Mg2B3 (C2/m)

This crystal was derived from Mg2C3 (C2/m) by replacing C by B.

Our DFT code relaxed the cell in r2SCAN, with our DFT code's soft PAW datasets, plane waves to 500 eV, Gaussian smearing of 0.1 eV. A copy was also relaxed with the hybrid HSE06 (our DFT code) and PBEsol (our DFT code).

Computing times, on virtual CPUs of a shared Intel Xeon server
Method | k-points | One run
r2SCAN (our DFT code) | 12×12×8 | 2.1 min on 1 CPU
r2SCAN (VASP) | 12×12×8 | not given
PBEsol (our DFT code) | 12×12×8 | 72 s on 1 CPU
mTASK (VASP) | 12×12×8 | not given
rSCAN (VASP) | 12×12×8 | not given
HSE06 (our DFT code) | 11×11×8 | 2.8 min on 6 CPUs
RPA@r2SCAN (VASP) | n/a | not given
One run is the wall time to compute the 5-atom cell from scratch, at fixed geometry with those k-points, plus any analysis of its bands, orbitals and charges, which differs between methods. The RPA's time for a cell covers about twenty starts of its program, on the primitive cell and several k-meshes, which count as one run.

A machine-learned potential finds that this structure, once disturbed, distorts and gains at least 368 meV per atom. HSE06 tends to make a metal's bands too wide and its moments too large, so a GGA is often nearer to measurement. The density of states is a broadened average over interpolated bands, and can be 20% or more from the value at the Fermi level itself. A review of the runs doubts the volume per atom and formation energy, as the cell's symmetry or starting geometry may have kept it from a lower structure.

data_Mg2B3
_symmetry_space_group_name_H-M 'C2/m'
_symmetry_Int_Tables_number 12
_cell_length_a 5.066
_cell_length_b 5.051
_cell_length_c 5.3
_cell_angle_alpha 90
_cell_angle_beta 96.11
_cell_angle_gamma 90
loop_
_atom_site_label
_atom_site_fract_x
_atom_site_fract_y
_atom_site_fract_z
B1 0 0 0
B2 0.1923 0 0.2492
Mg1 0.6819 0 0.3011

Property | r2SCAN | HSE06 | PBEsol
Formation energy (eV/atom) | 0.558 | 0.652 | 0.627
Volume per atom (Å³) | 13.48 | 13.57 | 13.22
Density of states at E_F (states/eV per atom) | 0.40 | 0.24 | 0.43
Highest phonon at Γ (cm⁻¹) | n/a | n/a | 1303

It has no band gap in r2SCAN, and the states at the Fermi level are mainly B p. It has none in HSE06 either. BLYP in the program VASP disagrees on the formation energy, giving 0.370 eV/atom. Local-orbital LDA in the program SIESTA has no result, as it relaxes the crystal to another structure. The machine-learned potential PET-OMat-S has no result, as it relaxes the parent to another structure.

At 0 K, PBEsol finds it unstable against strain. In r2SCAN it is unstable against its elements. The RPA's numerical error is about 5 meV per atom in a crystal with a clear gap and 15 in one without, or at times three times that, so it doesn't resolve smaller differences. In RPA@r2SCAN (VASP), at the r2SCAN geometry, this crystal's formation energy from the elements is 0.520 eV/atom.